Relaxed structures: ZnCd3Se4

Sheets with different numbers of (001) layers were taken from layered ZnCd3Se4, stacked as in the bulk. Each sheet stands free in vacuum, and its atoms and in-plane lattice relaxed.

A sheet of ZnCd3Se4 (I-42m), 1 layer, relaxed in PBE+D3(BJ):
8
Lattice="6.1798 0 0 0 6.1798 0 0 0 15.8707" pbc="T T F"
Se 1.454 1.636 6.38
Se 4.726 4.544 6.38
Cd 0 0 7.935
Cd 3.09 0 7.935
Zn 0 3.09 7.935
Cd 3.09 3.09 7.935
Se 4.726 1.636 9.49
Se 1.454 4.544 9.49

A sheet of ZnCd3Se4 (I-42m), 2 layers, relaxed in PBE+D3(BJ):
16
Lattice="6.2609 0 0 0 6.2609 0 0 0 20.453" pbc="T T F"
Se 1.485 1.646 6.275
Se 4.776 4.615 6.275
Cd 0 0 7.795
Cd 3.13 0 7.845
Zn 0 3.13 7.764
Cd 3.13 3.13 7.795
Se 4.804 1.674 9.295
Se 1.457 4.587 9.295
Se 1.674 1.457 11.158
Se 4.587 4.804 11.158
Cd 0 3.13 12.608
Cd 0 0 12.657
Zn 3.13 0 12.688
Cd 3.13 3.13 12.657
Se 4.615 1.485 14.178
Se 1.646 4.776 14.178

A sheet of ZnCd3Se4 (I-42m), 3 layers, relaxed in PBE+D3(BJ):
24
Lattice="6.2975 0 0 0 6.2975 0 0 0 25.0352" pbc="T T F"
Se 1.494 1.655 6.225
Se 4.804 4.642 6.225
Cd 0 0 7.731
Zn 0 3.149 7.7
Cd 3.149 3.149 7.731
Cd 3.149 0 7.781
Se 4.831 1.683 9.215
Se 1.466 4.615 9.215
Se 1.672 1.476 11.039
Se 4.625 4.821 11.039
Cd 0 0 12.518
Zn 3.149 0 12.518
Cd 0 3.149 12.518
Cd 3.149 3.149 12.518
Se 4.625 1.476 13.996
Se 1.672 4.821 13.996
Se 1.466 1.683 15.82
Se 4.831 4.615 15.82
Cd 0 0 17.305
Cd 3.149 0 17.254
Zn 0 3.149 17.335
Cd 3.149 3.149 17.305
Se 4.804 1.655 18.81
Se 1.494 4.642 18.81

A sheet of ZnCd3Se4 (I-42m), 5 layers, relaxed in PBE+D3(BJ):
40
Lattice="6.3325 0 0 0 6.3325 0 0 0 34.1996" pbc="T T F"
Se 1.503 1.663 6.171
Se 4.829 4.67 6.171
Zn 0 3.166 7.63
Cd 0 0 7.663
Cd 3.166 0 7.719
Cd 3.166 3.166 7.663
Se 4.86 1.693 9.133
Se 1.473 4.639 9.133
Se 1.683 1.483 10.93
Se 4.649 4.85 10.93
Cd 0 0 12.393
Zn 3.166 0 12.396
Cd 0 3.166 12.39
Cd 3.166 3.166 12.393
Se 4.652 1.486 13.856
Se 1.68 4.846 13.856
Se 1.485 1.681 15.638
Se 4.848 4.651 15.638
Cd 0 0 17.1
Cd 3.166 0 17.1
Zn 0 3.166 17.1
Cd 3.166 3.166 17.1
Se 4.848 1.681 18.562
Se 1.485 4.651 18.562
Se 1.68 1.486 20.344
Se 4.652 4.846 20.344
Cd 0 0 21.807
Zn 3.166 0 21.803
Cd 0 3.166 21.809
Cd 3.166 3.166 21.807
Se 4.649 1.483 23.269
Se 1.683 4.85 23.269
Se 1.473 1.693 25.067
Se 4.86 4.639 25.067
Cd 0 0 26.537
Cd 3.166 0 26.481
Cd 3.166 3.166 26.537
Zn 0 3.166 26.57
Se 4.829 1.663 28.029
Se 1.503 4.67 28.029
